Relaxed structures: MgZn5S3Te3

In MgZn5S3Te3, every Mg atom was replaced by Be, Cd or Hg. Each began in the structure of MgZn5S3Te3, and the atoms and the lattice relaxed within its symmetry.

MgZn5S3Te3 (P3m1), relaxed in vdW-DF3-opt1 (Quantum ESPRESSO):
{"group": "P3m1", "cell": {"a": 4.069, "c": 20.29}, "sites": [["Mg", "1b", "1/3", "2/3", 0.0116], ["S", "1b", "1/3", "2/3", 0.1319], ["S", "1b", "1/3", "2/3", 0.4599], ["S", "1b", "1/3", "2/3", 0.7876], ["Te", "1c", "2/3", "1/3", 0.2939], ["Te", "1c", "2/3", "1/3", 0.6216], ["Te", "1c", "2/3", "1/3", 0.9488], ["Zn", "1b", "1/3", "2/3", 0.3457], ["Zn", "1b", "1/3", "2/3", 0.6734], ["Zn", "1c", "2/3", "1/3", 0.1643], ["Zn", "1c", "2/3", "1/3", 0.4919], ["Zn", "1c", "2/3", "1/3", 0.8194]]}

BeZn5S3Te3 (P3m1), relaxed in PBEsol (our DFT code):
{"group": "P3m1", "cell": {"a": 3.98, "c": 19.665}, "sites": [["Be", "1b", "1/3", "2/3", 0.0094], ["S", "1b", "1/3", "2/3", 0.1158], ["S", "1b", "1/3", "2/3", 0.457], ["S", "1b", "1/3", "2/3", 0.7977], ["Te", "1c", "2/3", "1/3", 0.2841], ["Te", "1c", "2/3", "1/3", 0.6247], ["Te", "1c", "2/3", "1/3", 0.9662], ["Zn", "1b", "1/3", "2/3", 0.3398], ["Zn", "1b", "1/3", "2/3", 0.6805], ["Zn", "1c", "2/3", "1/3", 0.1509], ["Zn", "1c", "2/3", "1/3", 0.4915], ["Zn", "1c", "2/3", "1/3", 0.8324]]}

BeZn5S3Te3 (P3m1), relaxed in vdW-DF3-opt1 (Quantum ESPRESSO):
{"group": "P3m1", "cell": {"a": 3.99, "c": 19.743}, "sites": [["Be", "1b", "1/3", "2/3", 0.0093], ["S", "1b", "1/3", "2/3", 0.1156], ["S", "1b", "1/3", "2/3", 0.4569], ["S", "1b", "1/3", "2/3", 0.7977], ["Te", "1c", "2/3", "1/3", 0.2839], ["Te", "1c", "2/3", "1/3", 0.6247], ["Te", "1c", "2/3", "1/3", 0.9661], ["Zn", "1b", "1/3", "2/3", 0.34], ["Zn", "1b", "1/3", "2/3", 0.6807], ["Zn", "1c", "2/3", "1/3", 0.151], ["Zn", "1c", "2/3", "1/3", 0.4915], ["Zn", "1c", "2/3", "1/3", 0.8326]]}

CdZn5S3Te3 (P3m1), relaxed in r2SCAN (our DFT code):
{"group": "P3m1", "cell": {"a": 4.104, "c": 20.486}, "sites": [["Cd", "1b", "1/3", "2/3", 0.0123], ["S", "1b", "1/3", "2/3", 0.1354], ["S", "1b", "1/3", "2/3", 0.4603], ["S", "1b", "1/3", "2/3", 0.7852], ["Te", "1c", "2/3", "1/3", 0.2961], ["Te", "1c", "2/3", "1/3", 0.6211], ["Te", "1c", "2/3", "1/3", 0.9454], ["Zn", "1b", "1/3", "2/3", 0.3467], ["Zn", "1b", "1/3", "2/3", 0.6716], ["Zn", "1c", "2/3", "1/3", 0.1671], ["Zn", "1c", "2/3", "1/3", 0.4921], ["Zn", "1c", "2/3", "1/3", 0.8167]]}

CdZn5S3Te3 (P3m1), relaxed in PBEsol (our DFT code):
{"group": "P3m1", "cell": {"a": 4.068, "c": 20.359}, "sites": [["Cd", "1b", "1/3", "2/3", 0.0131], ["S", "1b", "1/3", "2/3", 0.1355], ["S", "1b", "1/3", "2/3", 0.4605], ["S", "1b", "1/3", "2/3", 0.7856], ["Te", "1c", "2/3", "1/3", 0.2959], ["Te", "1c", "2/3", "1/3", 0.6209], ["Te", "1c", "2/3", "1/3", 0.9453], ["Zn", "1b", "1/3", "2/3", 0.3469], ["Zn", "1b", "1/3", "2/3", 0.6718], ["Zn", "1c", "2/3", "1/3", 0.1669], ["Zn", "1c", "2/3", "1/3", 0.4917], ["Zn", "1c", "2/3", "1/3", 0.816]]}

CdZn5S3Te3 (P3m1), relaxed in vdW-DF3-opt1 (Quantum ESPRESSO):
{"group": "P3m1", "cell": {"a": 4.078, "c": 20.456}, "sites": [["Cd", "1b", "1/3", "2/3", 0.0134], ["S", "1b", "1/3", "2/3", 0.1357], ["S", "1b", "1/3", "2/3", 0.4605], ["S", "1b", "1/3", "2/3", 0.7853], ["Te", "1c", "2/3", "1/3", 0.296], ["Te", "1c", "2/3", "1/3", 0.6207], ["Te", "1c", "2/3", "1/3", 0.9449], ["Zn", "1b", "1/3", "2/3", 0.3472], ["Zn", "1b", "1/3", "2/3", 0.6718], ["Zn", "1c", "2/3", "1/3", 0.1672], ["Zn", "1c", "2/3", "1/3", 0.4917], ["Zn", "1c", "2/3", "1/3", 0.8157]]}

HgZn5S3Te3 (P3m1), relaxed in r2SCAN (our DFT code):
{"group": "P3m1", "cell": {"a": 4.102, "c": 20.545}, "sites": [["Hg", "1b", "1/3", "2/3", 0.0141], ["S", "1b", "1/3", "2/3", 0.1364], ["S", "1b", "1/3", "2/3", 0.4603], ["S", "1b", "1/3", "2/3", 0.7846], ["Te", "1c", "2/3", "1/3", 0.2965], ["Te", "1c", "2/3", "1/3", 0.6207], ["Te", "1c", "2/3", "1/3", 0.9445], ["Zn", "1b", "1/3", "2/3", 0.3471], ["Zn", "1b", "1/3", "2/3", 0.6711], ["Zn", "1c", "2/3", "1/3", 0.1677], ["Zn", "1c", "2/3", "1/3", 0.4919], ["Zn", "1c", "2/3", "1/3", 0.8153]]}

HgZn5S3Te3 (P3m1), relaxed in PBEsol (our DFT code):
{"group": "P3m1", "cell": {"a": 4.07, "c": 20.395}, "sites": [["Hg", "1b", "1/3", "2/3", 0.0143], ["S", "1b", "1/3", "2/3", 0.1363], ["S", "1b", "1/3", "2/3", 0.4605], ["S", "1b", "1/3", "2/3", 0.785], ["Te", "1c", "2/3", "1/3", 0.2962], ["Te", "1c", "2/3", "1/3", 0.6206], ["Te", "1c", "2/3", "1/3", 0.9446], ["Zn", "1b", "1/3", "2/3", 0.3471], ["Zn", "1b", "1/3", "2/3", 0.6714], ["Zn", "1c", "2/3", "1/3", 0.1673], ["Zn", "1c", "2/3", "1/3", 0.4916], ["Zn", "1c", "2/3", "1/3", 0.8153]]}

HgZn5S3Te3 (P3m1), relaxed in vdW-DF3-opt1 (Quantum ESPRESSO):
{"group": "P3m1", "cell": {"a": 4.078, "c": 20.52}, "sites": [["Hg", "1b", "1/3", "2/3", 0.015], ["S", "1b", "1/3", "2/3", 0.137], ["S", "1b", "1/3", "2/3", 0.4604], ["S", "1b", "1/3", "2/3", 0.7843], ["Te", "1c", "2/3", "1/3", 0.2964], ["Te", "1c", "2/3", "1/3", 0.6202], ["Te", "1c", "2/3", "1/3", 0.9436], ["Zn", "1b", "1/3", "2/3", 0.3475], ["Zn", "1b", "1/3", "2/3", 0.6712], ["Zn", "1c", "2/3", "1/3", 0.1679], ["Zn", "1c", "2/3", "1/3", 0.4917], ["Zn", "1c", "2/3", "1/3", 0.8147]]}

CdZn5S3Te3 (P3m1), held on the lattice of MgZn5S3Te3, relaxed in r2SCAN (our DFT code):
{"group": "P3m1", "cell": {"a": 4.093, "c": 20.337}, "sites": [["Cd", "1b", "1/3", "2/3", 0.0124], ["S", "1b", "1/3", "2/3", 0.1357], ["S", "1b", "1/3", "2/3", 0.4605], ["S", "1b", "1/3", "2/3", 0.7855], ["Te", "1c", "2/3", "1/3", 0.2961], ["Te", "1c", "2/3", "1/3", 0.6211], ["Te", "1c", "2/3", "1/3", 0.9453], ["Zn", "1b", "1/3", "2/3", 0.3466], ["Zn", "1b", "1/3", "2/3", 0.6716], ["Zn", "1c", "2/3", "1/3", 0.1669], ["Zn", "1c", "2/3", "1/3", 0.4918], ["Zn", "1c", "2/3", "1/3", 0.8165]]}

CdZn5S3Te3 (P3m1), held on the lattice of MgZn5S3Te3, relaxed in PBEsol (our DFT code):
{"group": "P3m1", "cell": {"a": 4.059, "c": 20.24}, "sites": [["Cd", "1b", "1/3", "2/3", 0.0131], ["S", "1b", "1/3", "2/3", 0.1357], ["S", "1b", "1/3", "2/3", 0.4607], ["S", "1b", "1/3", "2/3", 0.7858], ["Te", "1c", "2/3", "1/3", 0.2959], ["Te", "1c", "2/3", "1/3", 0.6209], ["Te", "1c", "2/3", "1/3", 0.9452], ["Zn", "1b", "1/3", "2/3", 0.3469], ["Zn", "1b", "1/3", "2/3", 0.6717], ["Zn", "1c", "2/3", "1/3", 0.1667], ["Zn", "1c", "2/3", "1/3", 0.4914], ["Zn", "1c", "2/3", "1/3", 0.8157]]}

CdZn5S3Te3 (P3m1), held on the lattice of MgZn5S3Te3, relaxed in vdW-DF3-opt1 (Quantum ESPRESSO):
{"group": "P3m1", "cell": {"a": 4.069, "c": 20.29}, "sites": [["Cd", "1b", "1/3", "2/3", 0.0135], ["S", "1b", "1/3", "2/3", 0.1362], ["S", "1b", "1/3", "2/3", 0.4608], ["S", "1b", "1/3", "2/3", 0.7856], ["Te", "1c", "2/3", "1/3", 0.2961], ["Te", "1c", "2/3", "1/3", 0.6207], ["Te", "1c", "2/3", "1/3", 0.9449], ["Zn", "1b", "1/3", "2/3", 0.3471], ["Zn", "1b", "1/3", "2/3", 0.6716], ["Zn", "1c", "2/3", "1/3", 0.167], ["Zn", "1c", "2/3", "1/3", 0.4913], ["Zn", "1c", "2/3", "1/3", 0.8153]]}
